Relaxed structures: RhCo

The outermost plane of Co on both faces of a (001) film of RhCo was replaced by Ni, Ru or Pt. The film has 8 atoms in its cell. They relaxed, at the in-plane lattice that an earlier step gave it.

A (001) film of RhCo, about 8 Å thick ({10-11} on the underlying hexagonal axes), spin-polarized, relaxed in PBEsol:
8
Lattice="2.6222 0 0 -1.3111 4.705 0 0 0 19.2688" pbc="T T F"
Rh 0 1.563 6.52
Co 0 4.07 6.911
Co 1.311 2.669 8.435
Rh 0 0.494 8.812
Rh 0 3.669 10.457
Co 1.311 1.494 10.834
Co 0 0.093 12.358
Rh 0 2.6 12.748

A (001) film of RhCo, about 8 Å thick ({10-11} on the underlying hexagonal axes), with Ni for the outermost Co, spin-polarized, relaxed in PBEsol:
8
Lattice="2.6222 0 0 -1.3111 4.705 0 0 0 19.2285" pbc="T T F"
Rh 0 1.589 6.532
Ni 0 4.095 6.859
Co 1.311 2.661 8.449
Rh 0 0.483 8.791
Rh 0 3.68 10.437
Co 1.311 1.502 10.78
Ni 0 0.068 12.369
Rh 0 2.574 12.696

A (001) film of RhCo, about 8 Å thick ({10-11} on the underlying hexagonal axes), with Ru for the outermost Co, spin-polarized, relaxed in PBEsol:
8
Lattice="2.6222 0 0 -1.3111 4.705 0 0 0 19.2285" pbc="T T F"
Rh 0 1.601 6.46
Ru 0 4.08 6.821
Co 1.311 2.647 8.449
Rh 0 0.493 8.783
Rh 0 3.67 10.445
Co 1.311 1.516 10.779
Ru 0 0.083 12.407
Rh 0 2.562 12.768

A (001) film of RhCo, about 8 Å thick ({10-11} on the underlying hexagonal axes), with Pt for the outermost Co, spin-polarized, relaxed in PBEsol:
8
Lattice="2.6222 0 0 -1.3111 4.705 0 0 0 19.2285" pbc="T T F"
Rh 0 1.585 6.48
Pt 0 4.071 6.66
Co 1.311 2.644 8.463
Rh 0 0.506 8.812
Rh 0 3.657 10.417
Co 1.311 1.518 10.765
Pt 0 0.092 12.569
Rh 0 2.578 12.748
